Relaxed structures: Zr3PtPdNiAl3

The Pd and Pt atoms of Zr3PtPdNiAl3 were arranged in different patterns on the sites that they share. All patterns used one cell of 18 atoms with 4 of these sites, and the atoms and the lattice relaxed.

Zr3PtPdNiAl3 (P-6), relaxed in PBEsol (VASP):
{"group": "P-6", "cell": {"a": 7.042, "c": 3.52}, "sites": [["Al", "3k", 0.2456, 0.2442, 0.5], ["Ni", "1a", 0, 0, 0], ["Pd", "1f", "2/3", "1/3", 0.5], ["Pt", "1d", "1/3", "2/3", 0.5], ["Zr", "3j", 0.0009, 0.3977, 0]]}

Zr3PtPdNiAl3 (P-62m), relaxed in PBEsol (VASP):
{"group": "P-62m", "cell": {"a": 7.048, "c": 7.026}, "sites": [["Al", "3f", 0, 0.243, 0], ["Al", "3g", 0, 0.2475, 0.5], ["Ni", "2e", 0, 0, 0.2542], ["Pd", "2c", "1/3", "2/3", 0], ["Pt", "2d", "1/3", "2/3", 0.5], ["Zr", "6i", 0, 0.6027, 0.2505]]}

Zr3PtPdNiAl3 (P-62c), relaxed in PBEsol (VASP):
{"group": "P-62c", "cell": {"a": 7.048, "c": 7.024}, "sites": [["Al", "6h", 0.0003, 0.755, 0.25], ["Ni", "2a", 0, 0, 0], ["Pd", "2c", "1/3", "2/3", 0.25], ["Pt", "2d", "1/3", "2/3", 0.75], ["Zr", "6g", 0, 0.3973, 0]]}
